Orthorhombic Pb2CdSnS4 from first principles

This crystal was modelled from Pb2CdSnTe4 (Cmmm; itself made from PbTe by substitution) by replacing Te by S.

Method
r2SCAN: meta-GGA DFT (VASP), gave the structure
PBEsol: plane-wave DFT (GPAW), relaxed for itself
PET-MAD-S 1.6: machine-learned potential, relaxed for itself

Computing times, on virtual CPUs of a shared Intel Xeon server
Method | k-points | One run
r2SCAN (VASP) | 4×4×6 | not given
PBEsol (GPAW) | 4×4×6 | 2.7 min on 2 CPUs
rMS-RPBEl (VASP) | 4×4×6 | not given
PET-MAD-S 1.6 | n/a | under 1 s on 1 CPU
One run is the wall time to compute the 8-atom cell from scratch, at fixed geometry with those k-points, plus any analysis of its bands, orbitals and charges, which differs between methods.

A machine-learned potential finds that this structure, once disturbed, distorts and gains at least 27 meV per atom. Spin-orbit coupling is left out of the properties listed below, though the crystal holds Pb. The formation energy's elemental references include the S8 molecule. Optical values are for the mean permittivity over polarisations, from direct transitions, broadened by 0.1 eV or more, and lack excitons, local fields and phonons. They have a k-mesh of their own (8×8×10), which can leave them a few per cent off. The onset of absorption is not the band gap. In tests on known crystals, it was typically 23% too low in PBEsol and 8% too low in r2SCAN.

Structure
{"space_group": "Cmmm (No. 65)", "abc_angstrom": [8.228, 11.631, 4.125], "angles": [90, 90, 90], "sites": [["Cd", "2c", 0, 0.5, 0.5], ["Sn", "2d", 0, 0, 0.5], ["S", "4g", 0.2616, 0, 0], ["S", "4j", 0, 0.2569, 0.5], ["Pb", "4e", 0.25, 0.25, 0]]}

Properties
Property | Method and value
Band gap (eV) | r2SCAN gives 0.18, PBEsol gives 0.00
Formation energy (eV/atom) | r2SCAN gives −0.575, PBEsol gives −0.494, PET-MAD-S 1.6 gives −0.608
Volume per atom (Å³) | r2SCAN gives 24.67, PBEsol gives 23.68, PET-MAD-S 1.6 gives 24.73
Onset of strong absorption (10 per μm), in eV | r2SCAN gives 1.71
Reflectance at 589 nm (%) | r2SCAN gives 44.9, PBEsol gives 46.5

Stability
At 0 K, PBEsol finds no imaginary vibration at the zone centre, though PET-MAD-S 1.6 finds it unstable, with imaginary vibration at the zone centre (down to 63i cm⁻¹).